Relaxed structures: ScAlO3

Films of ScAlO3 with (100) faces were cut to different thicknesses. Each has the bulk's composition, and bare surfaces. The in-plane lattice was held at the bulk's, and all atoms relaxed.

The (100) surface of ScAlO3 (Pnma), 5.2 Å film, relaxed in HSE06:
20
Lattice="7.2088 0 0 0 4.9231 0 0 0 17.6384" pbc="T T F"
O 3.742 4.001 6.632
O 7.071 4.001 6.632
Sc 1.802 4.708 7.131
O 5.407 1.966 7.32
Sc 5.407 4.908 7.53
Al 3.692 2.582 7.746
Al 7.121 2.582 7.746
O 1.802 2.941 7.914
O 0.424 0.925 8.305
O 3.181 0.925 8.305
O 4.028 3.387 9.333
O 6.785 3.387 9.333
O 5.407 0.479 9.724
Al 0.087 0.12 9.893
Al 3.517 0.12 9.893
Sc 1.802 2.446 10.109
O 1.802 4.427 10.318
Sc 5.407 2.246 10.507
O 0.138 1.539 11.006
O 3.467 1.539 11.006

The (100) surface of ScAlO3 (Pnma), 5.2 Å film, relaxed in PBEsol:
20
Lattice="7.209 0 0 0 4.9181 0 0 0 17.6384" pbc="T T F"
O 3.747 4.01 6.629
O 7.067 4.01 6.629
Sc 1.802 4.709 7.115
O 5.407 1.948 7.307
Sc 5.407 4.886 7.552
Al 3.695 2.576 7.736
Al 7.119 2.576 7.736
O 1.802 2.944 7.902
O 0.439 0.924 8.313
O 3.165 0.924 8.313
O 4.044 3.383 9.325
O 6.77 3.383 9.325
O 5.407 0.485 9.736
Al 0.09 0.117 9.903
Al 3.514 0.117 9.903
Sc 1.802 2.427 10.087
O 1.802 4.407 10.331
Sc 5.407 2.25 10.523
O 0.142 1.551 11.01
O 3.462 1.551 11.01

The (100) surface of ScAlO3 (Pnma), 5.2 Å film, relaxed in r2SCAN:
20
Lattice="7.2112 0 0 0 4.9285 0 0 0 17.6384" pbc="T T F"
O 3.748 4.008 6.627
O 7.069 4.008 6.627
Sc 1.803 4.721 7.115
O 5.408 1.964 7.32
Sc 5.408 4.905 7.543
Al 3.693 2.582 7.738
Al 7.124 2.582 7.738
O 1.803 2.943 7.894
O 0.426 0.929 8.315
O 3.18 0.929 8.315
O 4.031 3.393 9.323
O 6.785 3.393 9.323
O 5.408 0.479 9.745
Al 0.087 0.118 9.9
Al 3.518 0.118 9.9
Sc 1.803 2.441 10.096
O 1.803 4.429 10.318
Sc 5.408 2.256 10.523
O 0.142 1.544 11.011
O 3.463 1.544 11.011

The (100) surface of ScAlO3 (Pnma), 5.2 Å film, relaxed in r2SCAN+D3(BJ):
20
Lattice="7.1809 0 0 0 4.9132 0 0 0 17.6384" pbc="T T F"
O 3.733 4 6.622
O 7.038 4 6.622
Sc 1.795 4.712 7.109
O 5.386 1.957 7.314
Sc 5.386 4.886 7.55
Al 3.676 2.573 7.733
Al 7.095 2.573 7.733
O 1.795 2.931 7.882
O 0.424 0.924 8.322
O 3.166 0.924 8.322
O 4.015 3.381 9.317
O 6.757 3.381 9.317
O 5.386 0.475 9.756
Al 0.086 0.116 9.905
Al 3.505 0.116 9.905
Sc 1.795 2.429 10.088
O 1.795 4.413 10.324
Sc 5.386 2.256 10.53
O 0.143 1.543 11.016
O 3.448 1.543 11.016

The (100) surface of ScAlO3 (Pnma), 7.8 Å film, relaxed in HSE06:
30
Lattice="7.2088 0 0 0 4.9231 0 0 0 20.2484" pbc="T T F"
O 3.762 4.111 6.678
O 7.051 4.111 6.678
O 5.407 1.916 7.214
Sc 1.802 4.764 7.264
Al 3.734 2.564 7.62
Al 7.079 2.564 7.62
O 1.802 2.814 7.596
Sc 5.407 4.888 7.676
O 0.426 0.98 8.486
O 3.179 0.98 8.486
O 4.048 3.402 9.182
O 6.765 3.402 9.182
Sc 1.802 2.311 9.703
O 5.407 0.606 9.959
Al 0 0 10.124
Al 3.604 0 10.124
O 1.802 4.317 10.289
Sc 5.407 2.612 10.545
O 0.444 1.521 11.067
O 3.161 1.521 11.067
O 4.03 3.943 11.762
O 6.783 3.943 11.762
Sc 1.802 0.035 12.572
Al 0.13 2.359 12.628
Al 3.475 2.359 12.628
O 5.407 2.109 12.652
Sc 5.407 0.159 12.984
O 1.802 3.007 13.034
O 0.158 0.812 13.57
O 3.447 0.812 13.57

The (100) surface of ScAlO3 (Pnma), 7.8 Å film, relaxed in PBEsol:
30
Lattice="7.209 0 0 0 4.9181 0 0 0 20.2484" pbc="T T F"
O 3.763 4.118 6.68
O 7.051 4.118 6.68
O 5.407 1.9 7.199
Sc 1.802 4.758 7.26
Al 3.734 2.552 7.611
Al 7.08 2.552 7.611
O 1.802 2.798 7.574
Sc 5.407 4.871 7.692
O 0.431 0.973 8.492
O 3.173 0.973 8.492
O 4.054 3.393 9.179
O 6.76 3.393 9.179
Sc 1.802 2.308 9.696
O 5.407 0.613 9.959
Al 0 0 10.124
Al 3.605 0 10.124
O 1.802 4.305 10.289
Sc 5.407 2.61 10.552
O 0.449 1.525 11.069
O 3.155 1.525 11.069
O 4.036 3.945 11.757
O 6.778 3.945 11.757
Sc 1.802 0.047 12.556
Al 0.129 2.367 12.638
Al 3.475 2.367 12.638
O 5.407 2.12 12.674
Sc 5.407 0.16 12.989
O 1.802 3.018 13.049
O 0.158 0.8 13.568
O 3.446 0.8 13.568

The (100) surface of ScAlO3 (Pnma), 7.8 Å film, relaxed in r2SCAN:
30
Lattice="7.2112 0 0 0 4.9285 0 0 0 20.2484" pbc="T T F"
O 3.765 4.114 6.671
O 7.051 4.114 6.671
O 5.408 1.918 7.211
Sc 1.803 4.771 7.248
Al 3.734 2.562 7.615
Al 7.083 2.562 7.615
O 1.803 2.81 7.582
Sc 5.408 4.89 7.681
O 0.422 0.978 8.487
O 3.183 0.978 8.487
O 4.046 3.405 9.177
O 6.771 3.405 9.177
Sc 1.803 2.316 9.702
O 5.408 0.604 9.961
Al 0 0 10.124
Al 3.606 0 10.124
O 1.803 4.325 10.287
Sc 5.408 2.613 10.547
O 0.441 1.523 11.071
O 3.165 1.523 11.071
O 4.028 3.95 11.761
O 6.789 3.95 11.761
Sc 1.803 0.039 12.567
Al 0.128 2.366 12.634
Al 3.477 2.366 12.634
O 5.408 2.119 12.666
Sc 5.408 0.157 13.001
O 1.803 3.011 13.037
O 0.16 0.814 13.577
O 3.446 0.814 13.577

The (100) surface of ScAlO3 (Pnma), 7.8 Å film, relaxed in r2SCAN+D3(BJ):
30
Lattice="7.1809 0 0 0 4.9132 0 0 0 20.2484" pbc="T T F"
O 3.749 4.106 6.671
O 7.022 4.106 6.671
O 5.386 1.912 7.207
Sc 1.795 4.76 7.244
Al 3.716 2.553 7.612
Al 7.055 2.553 7.612
O 1.795 2.793 7.573
Sc 5.386 4.874 7.692
O 0.419 0.972 8.492
O 3.172 0.972 8.492
O 4.027 3.392 9.175
O 6.744 3.392 9.175
Sc 1.795 2.309 9.7
O 5.386 0.601 9.96
Al 0 0 10.124
Al 3.59 0 10.124
O 1.795 4.312 10.288
Sc 5.386 2.604 10.548
O 0.437 1.521 11.073
O 3.154 1.521 11.073
O 4.009 3.941 11.757
O 6.762 3.941 11.757
Sc 1.795 0.039 12.556
Al 0.126 2.361 12.637
Al 3.465 2.361 12.637
O 5.386 2.12 12.675
Sc 5.386 0.153 13.004
O 1.795 3.001 13.041
O 0.158 0.808 13.578
O 3.432 0.808 13.578

The (100) surface of ScAlO3 (Pnma), 10.4 Å film, relaxed in HSE06:
40
Lattice="7.2088 0 0 0 4.9231 0 0 0 22.8585" pbc="T T F"
O 3.754 4.106 6.683
O 7.059 4.106 6.683
O 5.407 1.918 7.196
Sc 1.802 4.755 7.278
Al 3.732 2.559 7.633
Al 7.082 2.559 7.633
O 1.802 2.809 7.617
Sc 5.407 4.889 7.641
O 0.432 0.975 8.496
O 3.173 0.975 8.496
O 4.046 3.376 9.197
O 6.767 3.376 9.197
Sc 1.802 2.299 9.74
O 5.407 0.615 9.85
Al 3.651 0.01 10.095
Al 7.162 0.01 10.095
O 1.802 4.331 10.259
Sc 5.407 2.551 10.566
O 0.444 1.507 11.13
O 3.16 1.507 11.13
O 4.049 3.968 11.728
O 6.764 3.968 11.728
Sc 1.802 0.089 12.292
O 5.407 1.87 12.6
Al 0.047 2.472 12.763
Al 3.557 2.472 12.763
O 1.802 3.076 13.009
Sc 5.407 4.761 13.118
O 0.442 0.914 13.661
O 3.163 0.914 13.661
O 4.036 3.436 14.362
O 6.777 3.436 14.362
Al 0.127 0.097 15.226
Al 3.477 0.097 15.226
O 5.407 0.347 15.241
Sc 1.802 2.428 15.217
Sc 5.407 2.293 15.58
O 1.802 4.379 15.662
O 0.15 1.644 16.176
O 3.455 1.644 16.176

The (100) surface of ScAlO3 (Pnma), 10.4 Å film, relaxed in PBEsol:
40
Lattice="7.209 0 0 0 4.9181 0 0 0 22.8585" pbc="T T F"
O 3.755 4.115 6.683
O 7.058 4.115 6.683
O 5.407 1.905 7.18
Sc 1.802 4.752 7.271
Al 3.731 2.55 7.622
Al 7.082 2.55 7.622
O 1.802 2.798 7.595
Sc 5.407 4.877 7.656
O 0.439 0.971 8.499
O 3.166 0.971 8.499
O 4.051 3.368 9.195
O 6.763 3.368 9.195
Sc 1.802 2.297 9.731
O 5.407 0.624 9.843
Al 3.65 0.012 10.095
Al 7.163 0.012 10.095
O 1.802 4.321 10.256
Sc 5.407 2.552 10.569
O 0.448 1.513 11.13
O 3.157 1.513 11.13
O 4.052 3.972 11.729
O 6.761 3.972 11.729
Sc 1.802 0.093 12.289
O 5.407 1.862 12.602
Al 0.046 2.471 12.763
Al 3.559 2.471 12.763
O 1.802 3.083 13.015
Sc 5.407 4.756 13.127
O 0.446 0.909 13.663
O 3.158 0.909 13.663
O 4.043 3.43 14.36
O 6.77 3.43 14.36
Al 0.127 0.091 15.236
Al 3.478 0.091 15.236
Sc 1.802 2.418 15.203
O 5.407 0.339 15.263
Sc 5.407 2.293 15.588
O 1.802 4.364 15.678
O 0.151 1.655 16.176
O 3.454 1.655 16.176

The (100) surface of ScAlO3 (Pnma), 10.4 Å film, relaxed in r2SCAN:
40
Lattice="7.2112 0 0 0 4.9285 0 0 0 22.8585" pbc="T T F"
O 3.758 4.109 6.672
O 7.059 4.109 6.672
O 5.408 1.92 7.192
Sc 1.803 4.763 7.258
Al 3.731 2.558 7.624
Al 7.085 2.558 7.624
O 1.803 2.807 7.601
Sc 5.408 4.892 7.644
O 0.429 0.974 8.493
O 3.177 0.974 8.493
O 4.045 3.381 9.189
O 6.772 3.381 9.189
Sc 1.803 2.305 9.736
O 5.408 0.613 9.852
Al 3.651 0.011 10.093
Al 7.166 0.011 10.093
O 1.803 4.341 10.253
Sc 5.408 2.553 10.564
O 0.44 1.512 11.13
O 3.166 1.512 11.13
O 4.046 3.976 11.728
O 6.771 3.976 11.728
Sc 1.803 0.089 12.295
O 5.408 1.876 12.605
Al 0.045 2.475 12.765
Al 3.56 2.475 12.765
O 1.803 3.078 13.006
Sc 5.408 4.769 13.122
O 0.439 0.916 13.669
O 3.166 0.916 13.669
O 4.034 3.439 14.365
O 6.783 3.439 14.365
Al 0.126 0.094 15.234
Al 3.48 0.094 15.234
Sc 1.803 2.427 15.215
O 5.408 0.343 15.258
Sc 5.408 2.299 15.6
O 1.803 4.385 15.667
O 0.152 1.645 16.186
O 3.454 1.645 16.186

The (100) surface of ScAlO3 (Pnma), 10.4 Å film, relaxed in r2SCAN+D3(BJ):
40
Lattice="7.1809 0 0 0 4.9132 0 0 0 22.8585" pbc="T T F"
O 3.742 4.1 6.674
O 7.03 4.1 6.674
O 5.386 1.915 7.192
Sc 1.795 4.753 7.257
Al 3.714 2.549 7.624
Al 7.058 2.549 7.624
O 1.795 2.791 7.594
Sc 5.386 4.876 7.658
O 0.425 0.969 8.499
O 3.165 0.969 8.499
O 4.025 3.369 9.19
O 6.746 3.369 9.19
Sc 1.795 2.298 9.736
O 5.386 0.61 9.856
Al 3.634 0.011 10.096
Al 7.137 0.011 10.096
O 1.795 4.328 10.256
Sc 5.386 2.545 10.565
O 0.437 1.51 11.131
O 3.154 1.51 11.131
O 4.027 3.967 11.727
O 6.744 3.967 11.727
Sc 1.795 0.089 12.293
O 5.386 1.872 12.603
Al 0.043 2.467 12.762
Al 3.547 2.467 12.762
O 1.795 3.067 13.002
Sc 5.386 4.755 13.122
O 0.435 0.912 13.669
O 3.156 0.912 13.669
O 4.016 3.425 14.359
O 6.756 3.425 14.359
Al 0.123 0.092 15.235
Al 3.467 0.092 15.235
Sc 1.795 2.419 15.2
O 5.386 0.334 15.264
Sc 5.386 2.296 15.601
O 1.795 4.371 15.666
O 0.151 1.644 16.185
O 3.439 1.644 16.185
